Relaxed structures: WO3

In WO3, one W atom in 8 was replaced by Te or Pt. All runs used one cell of 32 atoms, in which the atoms and the lattice relaxed.

WO3 (Pbcn), relaxed in PBE0:
{"group": "Pbcn", "cell": {"a": 7.634, "b": 7.689, "c": 7.513}, "sites": [["O", "8d", 0.0034, 0.2554, 0.4828], ["O", "8d", 0.2312, 0.252, 0.7469], ["O", "8d", 0.2491, 0.0037, 0.9979], ["W", "8d", 0.2256, 0.2761, 0.9859]]}

Te substituting for W in WO3 (Pbcn), 1 in 8, relaxed in HSE06 (doubtful: the cells may differ in a second way, such as a distortion that only some of them made, so their differences needn't come from the stated change):
32
Lattice="0.0061 -0.0011 7.5142 7.5581 -0.0274 0.0061 -0.0281 7.537 -0.0013" pbc="T T T"
W 5.827 1.679 0.144
W 1.647 5.77 0.136
O 1.682 0.005 0.155
O 0.008 2.036 0.157
O 5.452 3.703 0.183
O 3.713 5.789 0.172
O 5.847 5.811 1.84
O 5.525 1.624 1.895
O 2.058 2.024 1.863
O 1.662 5.471 1.892
O 7.537 2.003 3.591
O 5.504 3.767 3.556
O 3.781 5.772 3.569
W 5.837 5.787 3.623
O 1.708 7.509 3.579
Te 1.867 1.857 3.749
O 5.815 -0.006 3.945
O 3.77 1.722 3.916
W 5.643 2.032 3.888
O 2.024 3.754 3.914
O -0.005 5.513 3.929
W 2.046 5.646 3.883
O 1.698 1.711 5.638
O 5.422 5.425 5.598
O 5.791 2.077 5.656
O 2.057 5.802 5.652
O 3.797 1.696 7.343
O 2.059 3.78 7.343
O 7.495 5.44 7.323
O 5.816 7.471 7.31
W 5.433 5.451 7.38
W 2.063 2.012 7.481

Te substituting for W in WO3 (Pbcn), 1 in 8, relaxed in r2SCAN (doubtful: the cells may differ in a second way, such as a distortion that only some of them made, so their differences needn't come from the stated change):
32
Lattice="0.006 -0.0036 7.4358 7.4846 -0.0772 0.006 -0.0778 7.4571 -0.0038" pbc="T T T"
W 5.765 1.626 0.137
W 1.579 5.675 0.126
O 1.552 -0.006 0.263
O 0.004 2.131 0.271
O 5.262 3.619 0.276
O 3.638 5.815 0.274
O 2.17 2.075 1.845
O 5.874 5.778 1.814
O 5.373 1.451 1.878
O 1.534 5.266 1.876
O 7.451 2.06 3.433
O 5.301 3.691 3.415
O 3.714 5.815 3.425
O 1.508 7.409 3.419
W 5.756 5.679 3.605
Te 1.828 1.821 3.709
W 5.565 1.975 3.835
W 1.994 5.587 3.827
O 5.883 -0.036 4.004
O 3.715 1.551 3.997
O 2.11 3.701 3.988
O -0.041 5.33 3.991
O 5.209 5.265 5.533
O 1.521 1.586 5.583
O 5.809 2.136 5.6
O 2.073 5.863 5.596
O 3.751 1.538 7.149
O 7.38 5.21 7.141
O 5.828 7.35 7.135
O 2.127 3.733 7.156
W 5.328 5.361 7.322
W 2.039 1.963 7.387

Te substituting for W in WO3 (Pbcn), 1 in 8, relaxed in PBE0 (doubtful: the cells may differ in a second way, such as a distortion that only some of them made, so their differences needn't come from the stated change):
32
Lattice="0.0067 -0.0016 7.5177 7.5542 -0.0273 0.0067 -0.028 7.5364 -0.0018" pbc="T T T"
W 5.823 1.679 0.146
W 1.647 5.77 0.14
O 1.677 0.005 0.159
O 0.007 2.04 0.156
O 5.444 3.703 0.183
O 3.711 5.792 0.173
O 5.846 5.812 1.84
O 5.523 1.622 1.896
O 2.057 2.025 1.864
O 1.66 5.468 1.893
O 7.533 2.001 3.593
O 5.503 3.766 3.558
O 3.779 5.769 3.569
W 5.833 5.787 3.622
O 1.71 7.508 3.579
Te 1.865 1.857 3.748
O 5.812 -0.007 3.947
O 3.768 1.723 3.917
W 5.64 2.031 3.892
O 2.022 3.754 3.918
O -0.004 5.513 3.931
W 2.044 5.645 3.888
O 1.699 1.709 5.639
O 5.417 5.424 5.601
O 5.789 2.079 5.659
O 2.055 5.805 5.655
O 3.796 1.691 7.346
O 2.064 3.779 7.344
O 7.493 5.435 7.327
O 5.819 7.471 7.314
W 5.433 5.45 7.38
W 2.061 2.013 7.483
